Relaxed structures: ScGe2

Shear strain was applied to ScGe2 between [100] and [001]. The strain is the decrease of the right angle between them, in hundredths of a radian. Only the atoms relaxed in the strained cells.

ScGe2 (Cmcm), relaxed in LDA (CP2K):
{"group": "Cmcm", "cell": {"a": 3.813, "b": 14.505, "c": 3.74}, "sites": [["Ge", "4c", 0, 0.2503, 0.25], ["Ge", "4c", 0, 0.4413, 0.75], ["Sc", "4c", 0, 0.101, 0.75]]}

ScGe2 (Cmcm), +1.12% shear strain between [100] and [001], relaxed in r2SCAN (our DFT code):
{"group": "C2/c", "cell": {"a": 3.862, "b": 15.075, "c": 3.79, "beta": 90.64}, "sites": [["Ge", "4e", 0, 0.2516, 0.25], ["Ge", "4e", 0, 0.4443, 0.75], ["Sc", "4e", 0, 0.1029, 0.75]]}

ScGe2 (Cmcm), +1.12% shear strain between [100] and [001], relaxed in PBEsol (our DFT code):
{"group": "C2/c", "cell": {"a": 3.853, "b": 14.639, "c": 3.779, "beta": 90.64}, "sites": [["Ge", "4e", 0, 0.2504, 0.25], ["Ge", "4e", 0, 0.4407, 0.75], ["Sc", "4e", 0, 0.1008, 0.75]]}

ScGe2 (Cmcm), +1.12% shear strain between [100] and [001], relaxed in HISS (our DFT code):
{"group": "C2/c", "cell": {"a": 3.853, "b": 14.977, "c": 3.772, "beta": 90.64}, "sites": [["Ge", "4e", 0, 0.2527, 0.25], ["Ge", "4e", 0, 0.4443, 0.75], ["Sc", "4e", 0, 0.1027, 0.75]]}

ScGe2 (Cmcm), +1.12% shear strain between [100] and [001], relaxed in HSE06 (our DFT code):
{"group": "C2/c", "cell": {"a": 3.876, "b": 14.892, "c": 3.797, "beta": 90.64}, "sites": [["Ge", "4e", 0, 0.252, 0.25], ["Ge", "4e", 0, 0.4426, 0.75], ["Sc", "4e", 0, 0.1019, 0.75]]}

ScGe2 (Cmcm), +1.12% shear strain between [100] and [001], relaxed in LDA (CP2K):
{"group": "C2/c", "cell": {"a": 3.813, "b": 14.504, "c": 3.74, "beta": 90.64}, "sites": [["Ge", "4e", 0, 0.2503, 0.25], ["Ge", "4e", 0, 0.4413, 0.75], ["Sc", "4e", 0, 0.101, 0.75]]}

ScGe2 (Cmcm), +2.25% shear strain between [100] and [001], relaxed in r2SCAN (our DFT code):
{"group": "C2/c", "cell": {"a": 3.862, "b": 15.075, "c": 3.79, "beta": 91.29}, "sites": [["Ge", "4e", 0, 0.2516, 0.25], ["Ge", "4e", 0, 0.4443, 0.75], ["Sc", "4e", 0, 0.1029, 0.75]]}

ScGe2 (Cmcm), +2.25% shear strain between [100] and [001], relaxed in PBEsol (our DFT code):
{"group": "C2/c", "cell": {"a": 3.854, "b": 14.639, "c": 3.779, "beta": 91.29}, "sites": [["Ge", "4e", 0, 0.2504, 0.75], ["Ge", "4e", 0, 0.4408, 0.25], ["Sc", "4e", 0, 0.1008, 0.25]]}

ScGe2 (Cmcm), +2.25% shear strain between [100] and [001], relaxed in HISS (our DFT code):
{"group": "C2/c", "cell": {"a": 3.853, "b": 14.977, "c": 3.773, "beta": 91.29}, "sites": [["Ge", "4e", 0, 0.2527, 0.25], ["Ge", "4e", 0, 0.4443, 0.75], ["Sc", "4e", 0, 0.1027, 0.75]]}

ScGe2 (Cmcm), +2.25% shear strain between [100] and [001], relaxed in HSE06 (our DFT code):
{"group": "C2/c", "cell": {"a": 3.877, "b": 14.892, "c": 3.797, "beta": 91.29}, "sites": [["Ge", "4e", 0, 0.252, 0.25], ["Ge", "4e", 0, 0.4427, 0.75], ["Sc", "4e", 0, 0.1019, 0.75]]}

ScGe2 (Cmcm), +2.25% shear strain between [100] and [001], relaxed in LDA (CP2K):
{"group": "C2/c", "cell": {"a": 3.814, "b": 14.504, "c": 3.741, "beta": 91.29}, "sites": [["Ge", "4e", 0, 0.2504, 0.25], ["Ge", "4e", 0, 0.4413, 0.75], ["Sc", "4e", 0, 0.101, 0.75]]}

ScGe2 (Cmcm), +3.38% shear strain between [100] and [001], relaxed in r2SCAN (our DFT code):
{"group": "C2/c", "cell": {"a": 3.862, "b": 15.075, "c": 3.79, "beta": 91.94}, "sites": [["Ge", "4e", 0, 0.2517, 0.25], ["Ge", "4e", 0, 0.4444, 0.75], ["Sc", "4e", 0, 0.103, 0.75]]}

ScGe2 (Cmcm), +3.38% shear strain between [100] and [001], relaxed in PBEsol (our DFT code):
{"group": "C2/c", "cell": {"a": 3.854, "b": 14.639, "c": 3.779, "beta": 91.94}, "sites": [["Ge", "4e", 0, 0.2505, 0.25], ["Ge", "4e", 0, 0.4408, 0.75], ["Sc", "4e", 0, 0.1009, 0.75]]}

ScGe2 (Cmcm), +3.38% shear strain between [100] and [001], relaxed in HISS (our DFT code):
{"group": "C2/c", "cell": {"a": 3.853, "b": 14.977, "c": 3.773, "beta": 91.94}, "sites": [["Ge", "4e", 0, 0.2527, 0.25], ["Ge", "4e", 0, 0.4443, 0.75], ["Sc", "4e", 0, 0.1028, 0.75]]}

ScGe2 (Cmcm), +3.38% shear strain between [100] and [001], relaxed in HSE06 (our DFT code):
{"group": "C2/c", "cell": {"a": 3.877, "b": 14.892, "c": 3.797, "beta": 91.94}, "sites": [["Ge", "4e", 0, 0.2521, 0.25], ["Ge", "4e", 0, 0.4427, 0.75], ["Sc", "4e", 0, 0.102, 0.75]]}

ScGe2 (Cmcm), +3.38% shear strain between [100] and [001], relaxed in LDA (CP2K):
{"group": "C2/c", "cell": {"a": 3.814, "b": 14.504, "c": 3.741, "beta": 91.94}, "sites": [["Ge", "4e", 0, 0.2504, 0.25], ["Ge", "4e", 0, 0.4414, 0.75], ["Sc", "4e", 0, 0.1011, 0.75]]}
